Relaxed structures: SrPt3Si2

In SrPt3Si2, one Si atom in 12 was replaced by In or Sn. All runs used one cell of 36 atoms, in which the atoms and the lattice relaxed.

SrPt3Si2 (P6/mmm), relaxed in r2SCAN:
{"group": "P6/mmm", "cell": {"a": 5.714, "c": 3.738}, "sites": [["Pt", "3g", 0, 0.5, 0.5], ["Si", "2c", "1/3", "2/3", 0], ["Sr", "1a", 0, 0, 0]]}

SrPt3Si2 (P6/mmm), relaxed in PBEsol:
{"group": "P6/mmm", "cell": {"a": 5.631, "c": 3.776}, "sites": [["Pt", "3g", 0, 0.5, 0.5], ["Si", "2c", "1/3", "2/3", 0], ["Sr", "1a", 0, 0, 0]]}

SrPt3Si2 (P6/mmm), relaxed in HSE12:
{"group": "P6/mmm", "cell": {"a": 5.648, "c": 3.765}, "sites": [["Pt", "3g", 0, 0.5, 0.5], ["Si", "2c", "1/3", "2/3", 0], ["Sr", "1a", 0, 0, 0]]}

In substituting for Si in SrPt3Si2 (P6/mmm), 1 in 12, relaxed in r2SCAN:
{"group": "R32", "cell": {"a": 9.904, "c": 22.775}, "sites": [["In", "3b", 0, 0, 0.5], ["Pt", "18f", 0.0008, 0.1714, 0.5929], ["Pt", "18f", 0.0011, 0.1669, 0.7559], ["Pt", "18f", 0.0032, 0.1675, 0.917], ["Si", "3a", 0, 0, 0], ["Si", "6c", 0, 0, 0.1649], ["Si", "6c", 0, 0, 0.3293], ["Si", "9d", 0, 0.326, 0], ["Si", "9e", 0, 0.3197, 0.5], ["Sr", "9d", 0, 0.6643, 0], ["Sr", "9e", 0, 0.6602, 0.5]]}

In substituting for Si in SrPt3Si2 (P6/mmm), 1 in 12, relaxed in PBEsol:
{"group": "R32", "cell": {"a": 9.768, "c": 22.95}, "sites": [["In", "3b", 0, 0, 0.5], ["Pt", "18f", 0.0004, 0.1706, 0.5924], ["Pt", "18f", 0.0014, 0.1672, 0.7552], ["Pt", "18f", 0.0031, 0.1677, 0.9169], ["Si", "3a", 0, 0, 0], ["Si", "6c", 0, 0, 0.1649], ["Si", "6c", 0, 0, 0.3292], ["Si", "9d", 0, 0.327, 0], ["Si", "9e", 0, 0.3209, 0.5], ["Sr", "9d", 0, 0.6648, 0], ["Sr", "9e", 0, 0.6607, 0.5]]}

In substituting for Si in SrPt3Si2 (P6/mmm), 1 in 12, relaxed in HSE06:
{"group": "R32", "cell": {"a": 9.854, "c": 22.842}, "sites": [["In", "3b", 0, 0, 0.5], ["Pt", "18f", 0.0011, 0.1715, 0.5929], ["Pt", "18f", 0.0013, 0.1669, 0.7561], ["Pt", "18f", 0.003, 0.1674, 0.9172], ["Si", "3a", 0, 0, 0], ["Si", "6c", 0, 0, 0.1646], ["Si", "6c", 0, 0, 0.3292], ["Si", "9d", 0, 0.3266, 0], ["Si", "9e", 0, 0.3199, 0.5], ["Sr", "9d", 0, 0.6643, 0], ["Sr", "9e", 0, 0.6602, 0.5]]}

In substituting for Si in SrPt3Si2 (P6/mmm), 1 in 12, relaxed in HSE12:
{"group": "R32", "cell": {"a": 9.83, "c": 22.836}, "sites": [["In", "3b", 0, 0, 0.5], ["Pt", "18f", 0.0011, 0.1715, 0.5928], ["Pt", "18f", 0.0015, 0.1669, 0.756], ["Pt", "18f", 0.0031, 0.1674, 0.9172], ["Si", "3a", 0, 0, 0], ["Si", "6c", 0, 0, 0.1646], ["Si", "6c", 0, 0, 0.3293], ["Si", "9d", 0, 0.3267, 0], ["Si", "9e", 0, 0.3201, 0.5], ["Sr", "9d", 0, 0.6643, 0], ["Sr", "9e", 0, 0.6604, 0.5]]}

Sn substituting for Si in SrPt3Si2 (P6/mmm), 1 in 12, relaxed in r2SCAN:
{"group": "R32", "cell": {"a": 9.942, "c": 22.691}, "sites": [["Pt", "18f", 0.0004, 0.1717, 0.5925], ["Pt", "18f", 0.0015, 0.1668, 0.7561], ["Pt", "18f", 0.0037, 0.1678, 0.9172], ["Si", "3a", 0, 0, 0], ["Si", "6c", 0, 0, 0.1647], ["Si", "6c", 0, 0, 0.3295], ["Si", "9d", 0, 0.3271, 0], ["Si", "9e", 0, 0.3229, 0.5], ["Sn", "3b", 0, 0, 0.5], ["Sr", "9d", 0, 0.6647, 0], ["Sr", "9e", 0, 0.6599, 0.5]]}

Sn substituting for Si in SrPt3Si2 (P6/mmm), 1 in 12, relaxed in PBEsol:
{"group": "R32", "cell": {"a": 9.793, "c": 22.905}, "sites": [["Pt", "18f", 0.0001, 0.1708, 0.592], ["Pt", "18f", 0.0017, 0.1671, 0.7553], ["Pt", "18f", 0.0033, 0.1678, 0.9171], ["Si", "3a", 0, 0, 0], ["Si", "6c", 0, 0, 0.1648], ["Si", "6c", 0, 0, 0.3293], ["Si", "9d", 0, 0.3279, 0], ["Si", "9e", 0, 0.324, 0.5], ["Sn", "3b", 0, 0, 0.5], ["Sr", "9d", 0, 0.6651, 0], ["Sr", "9e", 0, 0.6602, 0.5]]}

Sn substituting for Si in SrPt3Si2 (P6/mmm), 1 in 12, relaxed in HSE06:
{"group": "R32", "cell": {"a": 9.903, "c": 22.719}, "sites": [["Pt", "18f", 0.0008, 0.1715, 0.5926], ["Pt", "18f", 0.0009, 0.1667, 0.7567], ["Pt", "18f", 0.0028, 0.1673, 0.9176], ["Si", "3a", 0, 0, 0], ["Si", "6c", 0, 0, 0.1642], ["Si", "6c", 0, 0, 0.329], ["Si", "9d", 0, 0.3283, 0], ["Si", "9e", 0, 0.3219, 0.5], ["Sn", "3b", 0, 0, 0.5], ["Sr", "9d", 0, 0.6649, 0], ["Sr", "9e", 0, 0.6592, 0.5]]}

Sn substituting for Si in SrPt3Si2 (P6/mmm), 1 in 12, relaxed in HSE12:
{"group": "R32", "cell": {"a": 9.871, "c": 22.747}, "sites": [["Pt", "18f", 0.0008, 0.1713, 0.5925], ["Pt", "18f", 0.0009, 0.1667, 0.757], ["Pt", "18f", 0.0028, 0.1673, 0.9178], ["Si", "3a", 0, 0, 0], ["Si", "6c", 0, 0, 0.164], ["Si", "6c", 0, 0, 0.3289], ["Si", "9d", 0, 0.329, 0], ["Si", "9e", 0, 0.3216, 0.5], ["Sn", "3b", 0, 0, 0.5], ["Sr", "9d", 0, 0.665, 0], ["Sr", "9e", 0, 0.6592, 0.5]]}
